Relaxed structures: PtPd4Ag4

In PtPd4Ag4, a fraction x of the Ag atoms was replaced by Au. Every composition used one cell of 9 atoms with 4 of these sites, and the atoms and the lattice relaxed.

PtPd4Ag4 (I4/mmm), relaxed in PBEsol (VASP):
{"group": "I4/mmm", "cell": {"a": 8.449, "c": 3.883}, "sites": [["Ag", "8i", 0, 0.3308, 0], ["Pd", "8h", 0.1651, 0.1651, 0.5], ["Pt", "2a", 0, 0, 0]]}

PtPd4Ag3Au (Imm2), relaxed in r2SCAN (VASP):
{"group": "Imm2", "cell": {"a": 3.935, "b": 8.534, "c": 8.556}, "sites": [["Ag", "2a", 0, 0, 0.3306], ["Ag", "4d", 0, 0.3305, 0.9995], ["Au", "2a", 0, 0, 0.6702], ["Pd", "4d", 0, 0.335, 0.6649], ["Pd", "4d", 0, 0.3351, 0.3347], ["Pt", "2a", 0, 0, 0.0009]]}

PtPd4Ag3Au (Imm2), relaxed in PBEsol (VASP):
{"group": "Imm2", "cell": {"a": 3.897, "b": 8.437, "c": 8.456}, "sites": [["Ag", "2a", 0, 0, 0.3308], ["Ag", "4d", 0, 0.3307, 0.9995], ["Au", "2a", 0, 0, 0.6701], ["Pd", "4d", 0, 0.3349, 0.3347], ["Pd", "4d", 0, 0.335, 0.6649], ["Pt", "2a", 0, 0, 0.0009]]}

PtPd4Ag2Au2 (Immm), relaxed in PBEsol (VASP):
{"group": "Immm", "cell": {"a": 3.921, "b": 8.428, "c": 8.444}, "sites": [["Ag", "4g", 0, 0.3306, 0], ["Au", "4i", 0, 0, 0.3298], ["Pd", "8l", 0, 0.335, 0.3349], ["Pt", "2a", 0, 0, 0]]}

PtPd4AgAu3 (Imm2), relaxed in PBEsol (VASP):
{"group": "Imm2", "cell": {"a": 3.921, "b": 8.451, "c": 8.453}, "sites": [["Ag", "2a", 0, 0, 0.3304], ["Au", "2a", 0, 0, 0.6706], ["Au", "4d", 0, 0.3294, 0.9993], ["Pd", "4d", 0, 0.3348, 0.3349], ["Pd", "4d", 0, 0.3352, 0.6648], ["Pt", "2a", 0, 0, 0.0009]]}

PtPd4Au4 (I4/mmm), relaxed in PBEsol (VASP):
{"group": "I4/mmm", "cell": {"a": 8.457, "c": 3.932}, "sites": [["Au", "8i", 0, 0.3291, 0], ["Pd", "8h", 0.1649, 0.1649, 0.5], ["Pt", "2a", 0, 0, 0]]}
